Relaxed structures: HfWO4

In HfWO4, one W atom in 4 was replaced by In or Ta. All runs used one cell of 24 atoms, in which the atoms and the lattice relaxed.

In substituting for W in HfWO4 (Cmmm), 1 in 4, relaxed in r2SCAN (VASP):
{"group": "Immm", "cell": {"a": 6.769, "b": 6.899, "c": 12.433}, "sites": [["Hf", "4i", 0, 0, 0.1258], ["Hf", "4i", 0, 0, 0.3764], ["In", "2d", 0, 0.5, 0], ["O", "4e", 0.2001, 0, 0], ["O", "4f", 0.1909, 0, 0.5], ["O", "8l", 0, 0.2973, 0.3773], ["O", "8l", 0, 0.3041, 0.1415], ["O", "8m", 0.207, 0, 0.2473], ["W", "2b", 0, 0.5, 0.5], ["W", "4j", 0, 0.5, 0.2614]]}

In substituting for W in HfWO4 (Cmmm), 1 in 4, relaxed in PBEsol (VASP):
{"group": "Immm", "cell": {"a": 6.769, "b": 6.902, "c": 12.363}, "sites": [["Hf", "4i", 0, 0, 0.1259], ["Hf", "4i", 0, 0, 0.376], ["In", "2d", 0, 0.5, 0], ["O", "4e", 0.2012, 0, 0], ["O", "4f", 0.1913, 0, 0.5], ["O", "8l", 0, 0.2969, 0.3781], ["O", "8l", 0, 0.3042, 0.1431], ["O", "8m", 0.207, 0, 0.2471], ["W", "2b", 0, 0.5, 0.5], ["W", "4j", 0, 0.5, 0.2625]]}

Ta substituting for W in HfWO4 (Cmmm), 1 in 4, relaxed in r2SCAN (VASP):
{"group": "Immm", "cell": {"a": 6.779, "b": 6.974, "c": 12.192}, "sites": [["Hf", "4i", 0, 0, 0.1246], ["Hf", "4i", 0, 0, 0.374], ["O", "4e", 0.1995, 0, 0], ["O", "4f", 0.2041, 0, 0.5], ["O", "8l", 0, 0.2911, 0.3801], ["O", "8l", 0, 0.3083, 0.1251], ["O", "8m", 0.2046, 0, 0.2485], ["Ta", "2d", 0, 0.5, 0], ["W", "2b", 0, 0.5, 0.5], ["W", "4j", 0, 0.5, 0.2665]]}

Ta substituting for W in HfWO4 (Cmmm), 1 in 4, relaxed in PBEsol (VASP):
{"group": "Immm", "cell": {"a": 6.776, "b": 6.952, "c": 12.13}, "sites": [["Hf", "4i", 0, 0, 0.1249], ["Hf", "4i", 0, 0, 0.374], ["O", "4e", 0.2013, 0, 0], ["O", "4f", 0.2047, 0, 0.5], ["O", "8l", 0, 0.2932, 0.3791], ["O", "8l", 0, 0.3081, 0.1269], ["O", "8m", 0.2049, 0, 0.2491], ["Ta", "2d", 0, 0.5, 0], ["W", "2b", 0, 0.5, 0.5], ["W", "4j", 0, 0.5, 0.2643]]}
